Computed properties of Mg4STe3 (R3m)

Mg4STe3 was derived from Zn4STe3 (R3m; itself made from ZnTe by substitution) by replacing Zn by Mg.

PBEsol: plane-wave DFT (VASP), gave the structure
HSE06: hybrid DFT (VASP), at the PBEsol geometry
MACE-MPA-0: machine-learned potential, relaxed for itself
r2SCAN: meta-GGA DFT (VASP), relaxed for itself

Computing times, on virtual CPUs of a shared Intel Xeon server
Method | k-points | One run
PBEsol (VASP) | 7×7×7 | 1.7 min on 1 CPU
r2SCAN (VASP) | 7×7×7 | 4.3 min on 2 CPUs
rMS-RPBEl (VASP) | 7×7×7 | 6.4 min on 2 CPUs
B3LYP (VASP) | 4×4×4 | 2.9 min on 8 CPUs
HSE06 (VASP) | 4×4×4 | 2.9 min on 8 CPUs
MACE-MPA-0 | n/a | under 1 s on 1 CPU
One run is the wall time to compute the 8-atom cell from scratch, at fixed geometry with those k-points, plus any analysis of its bands, orbitals and charges, which differs between methods. Semilocal runs correct the energies, forces and stresses of HSE06 (VASP) for a coarse k-mesh, and a single run's time leaves them out.

Spin-orbit coupling is left out of the properties listed below, though the crystal holds Te. The formation energy's elemental references include the S8 molecule. The HSE06 k-mesh is coarse, which can put its gap about 0.05 eV off.

The crystal is trigonal (R3m). Its primitive cell in fractional coordinates:
a, b, c = 4.403, 4.403, 14.714 Å; α, β, γ = 90°, 98.6°, 120°
S 0.8768 0.4384 0.3152
Mg 0.2549 0.6275 0.8824
Mg 0.7457 0.8728 0.6185
Mg 0.2367 0.1183 0.355
Mg 0.7647 0.3824 0.1471
Te 0.8737 0.9369 0.8106
Te 0.3646 0.1823 0.5469
Te 0.3829 0.6915 0.0744

Property | Method and value
Band gap (eV) | PBEsol gives 1.72, HSE06 gives 2.63, r2SCAN gives 2.40
Formation energy (eV/atom) | PBEsol gives −0.923, MACE-MPA-0 gives −0.985
Volume per atom (Å³) | PBEsol gives 30.42, MACE-MPA-0 gives 31.44, r2SCAN gives 30.70
Bulk modulus (GPa) | PBEsol gives 40, MACE-MPA-0 gives 43, r2SCAN gives 41
Harmonic-mean electron mass (m_e) | PBEsol gives 0.217, HSE06 gives 0.244
Harmonic-mean hole mass (m_e) | PBEsol gives 0.46, HSE06 gives 0.49
Shear modulus (GPa) | PBEsol gives 12, MACE-MPA-0 gives 14, r2SCAN gives 15

In PBEsol the gap is direct; the valence edge is mainly Te p.

At 0 K, PBEsol finds no imaginary vibration at the zone centre.